Crystal record: TaAg2In (P2/m)

TaAg2In was derived from ZrAg2In (P2/m) by replacing Zr by Ta.

The geometry is from PBEsol (our DFT code, 420 eV cutoff) under symmetry constraints. Values from the hybrid HSE06 (our DFT code) follow a separate relaxation.

Computing times, on virtual CPUs of a shared AMD EPYC server
Method | k-points | One run
PBEsol (our DFT code) | 12×7×6 | 27 s on 1 CPU
r2SCAN (our DFT code) | 12×7×6 | 25 s on 1 CPU
HSE06 (our DFT code) | 10×6×5 | 55 s on 2 CPUs
One run is the wall time to compute the 4-atom cell from scratch, at fixed geometry with those k-points, plus any analysis of its bands, orbitals and charges, which differs between methods.

A machine-learned potential finds that this structure, once disturbed, distorts and gains at least 28 meV per atom. The plasma energy is the unscreened one, from the bands' slopes on the Fermi surface, which was sampled on a fine grid of its own, and not on the k-mesh. It is not the plasmon's energy, which is shifted by transitions between bands. Among metals that have been measured, Drude fits to optical data mostly come within 10% of such values for simple and noble metals. They are up to about 40% lower for transition metals and their compounds, and lower still for strongly correlated ones. The mean over directions is a root mean square. Spin-orbit coupling can matter with Ta: in tests on metals with 5d elements, it lowered the plasma energy by 5% typically and 17% at most. The product ρλ of resistivity and mean free path follows from the Fermi surface alone, which was sampled on a fine grid of its own, and not on the k-mesh. It assumes one mean free path λ for all electrons, and gives neither ρ nor λ by itself. The smaller it is, the less resistivity a thin film's or wire's surfaces add. As a guide to real films it is rough: among metals that have been measured, fits to resistivity against thickness match it for some, and are larger for most, at times tenfold. The mean over directions is a harmonic one. Spin-orbit coupling can matter with Ta: in tests on W and Pt, it raised ρλ by 10 to 25%. HSE06 tends to make a metal's bands too wide and its moments too large, so a GGA is often nearer to measurement.

Formation energy (eV/atom): PBEsol gives 0.233, HSE06 gives 0.259
Volume per atom (Å³): PBEsol gives 18.05, HSE06 gives 18.66
Drude plasma energy (mean over directions), in eV: PBEsol gives 4.54
Resistivity times mean free path, ρλ (mean over directions), in 10⁻¹⁶ Ω m²: PBEsol gives 14.1

It has no band gap in PBEsol. It has none in HSE06 either. Local-orbital vdW-DF in the program SIESTA disagrees on the volume per atom, giving 20.07 Å³.

At 0 K, PBEsol finds no imaginary vibration at the zone centre, though r2SCAN in our DFT code finds almost no stiffness against one strain. In PBEsol it is unstable against its elements.

The crystal is monoclinic (P2/m). Its primitive cell in JSON:
{"lattice_angstrom": [[2.8453, 0.0, -0.0969], [0.0, 4.6837, 0.0], [-0.3446, 0.0, 5.4283]], "species": ["Ta", "Ag", "Ag", "In"], "fractional": [[0.0, 0.5, 0.0], [0.341, 0.0, 0.7594], [0.659, 0.0, 0.2406], [0.5, 0.5, 0.5]]}